Relaxed structures: Lu3ZrS4

In Lu3ZrS4, every S atom was replaced by N, P, Se or Te. Each began in the structure of Lu3ZrS4, and the atoms and the lattice relaxed within its symmetry.

Lu3ZrS4 (Pm-3m), unstable to distortion according to a learned potential, relaxed in r2SCAN (our DFT code):
{"group": "Pm-3m", "cell": {"a": 5.33}, "sites": [["Lu", "3d", 0, 0, 0.5], ["S", "1a", 0, 0, 0], ["S", "3c", 0, 0.5, 0.5], ["Zr", "1b", 0.5, 0.5, 0.5]]}

Lu3ZrS4 (Pm-3m), unstable to distortion according to a learned potential, relaxed in PBEsol (our DFT code):
{"group": "Pm-3m", "cell": {"a": 5.272}, "sites": [["Lu", "3d", 0, 0, 0.5], ["S", "1a", 0, 0, 0], ["S", "3c", 0, 0.5, 0.5], ["Zr", "1b", 0.5, 0.5, 0.5]]}

Lu3ZrN4 (Pm-3m), relaxed in PBE (VASP):
{"group": "Pm-3m", "cell": {"a": 4.711}, "sites": [["Lu", "3d", 0, 0, 0.5], ["N", "1a", 0, 0, 0], ["N", "3c", 0, 0.5, 0.5], ["Zr", "1b", 0.5, 0.5, 0.5]]}

Lu3ZrN4 (Pm-3m), relaxed in PBEsol (our DFT code):
{"group": "Pm-3m", "cell": {"a": 4.649}, "sites": [["Lu", "3d", 0, 0, 0.5], ["N", "1a", 0, 0, 0], ["N", "3c", 0, 0.5, 0.5], ["Zr", "1b", 0.5, 0.5, 0.5]]}

Lu3ZrP4 (Pm-3m), relaxed in PBE (VASP):
{"group": "Pm-3m", "cell": {"a": 5.453}, "sites": [["Lu", "3d", 0, 0, 0.5], ["P", "1a", 0, 0, 0], ["P", "3c", 0, 0.5, 0.5], ["Zr", "1b", 0.5, 0.5, 0.5]]}

Lu3ZrP4 (Pm-3m), relaxed in PBEsol (our DFT code):
{"group": "Pm-3m", "cell": {"a": 5.378}, "sites": [["Lu", "3d", 0, 0, 0.5], ["P", "1a", 0, 0, 0], ["P", "3c", 0, 0.5, 0.5], ["Zr", "1b", 0.5, 0.5, 0.5]]}

Lu3ZrSe4 (Pm-3m), unstable to distortion according to a learned potential, relaxed in PBE (VASP):
{"group": "Pm-3m", "cell": {"a": 5.608}, "sites": [["Lu", "3d", 0, 0, 0.5], ["Se", "1a", 0, 0, 0], ["Se", "3c", 0, 0.5, 0.5], ["Zr", "1b", 0.5, 0.5, 0.5]]}

Lu3ZrSe4 (Pm-3m), unstable to distortion according to a learned potential, relaxed in PBEsol (our DFT code):
{"group": "Pm-3m", "cell": {"a": 5.517}, "sites": [["Lu", "3d", 0, 0, 0.5], ["Se", "1a", 0, 0, 0], ["Se", "3c", 0, 0.5, 0.5], ["Zr", "1b", 0.5, 0.5, 0.5]]}

Lu3ZrTe4 (Pm-3m), unstable to distortion according to a learned potential, relaxed in PBE (VASP):
{"group": "Pm-3m", "cell": {"a": 6.01}, "sites": [["Lu", "3d", 0, 0, 0.5], ["Te", "1a", 0, 0, 0], ["Te", "3c", 0, 0.5, 0.5], ["Zr", "1b", 0.5, 0.5, 0.5]]}

Lu3ZrTe4 (Pm-3m), unstable to distortion according to a learned potential, relaxed in PBEsol (our DFT code):
{"group": "Pm-3m", "cell": {"a": 5.912}, "sites": [["Lu", "3d", 0, 0, 0.5], ["Te", "1a", 0, 0, 0], ["Te", "3c", 0, 0.5, 0.5], ["Zr", "1b", 0.5, 0.5, 0.5]]}

Lu3ZrSe4 (Pm-3m), held on the lattice of Lu3ZrS4, relaxed in r2SCAN (our DFT code):
{"group": "Pm-3m", "cell": {"a": 5.33}, "sites": [["Lu", "3d", 0, 0, 0.5], ["Se", "1a", 0, 0, 0], ["Se", "3c", 0, 0.5, 0.5], ["Zr", "1b", 0.5, 0.5, 0.5]]}

Lu3ZrSe4 (Pm-3m), held on the lattice of Lu3ZrS4, relaxed in PBE (VASP):
{"group": "Pm-3m", "cell": {"a": 5.352}, "sites": [["Lu", "3d", 0, 0, 0.5], ["Se", "1a", 0, 0, 0], ["Se", "3c", 0, 0.5, 0.5], ["Zr", "1b", 0.5, 0.5, 0.5]]}

Lu3ZrSe4 (Pm-3m), held on the lattice of Lu3ZrS4, relaxed in PBEsol (our DFT code):
{"group": "Pm-3m", "cell": {"a": 5.272}, "sites": [["Lu", "3d", 0, 0, 0.5], ["Se", "1a", 0, 0, 0], ["Se", "3c", 0, 0.5, 0.5], ["Zr", "1b", 0.5, 0.5, 0.5]]}
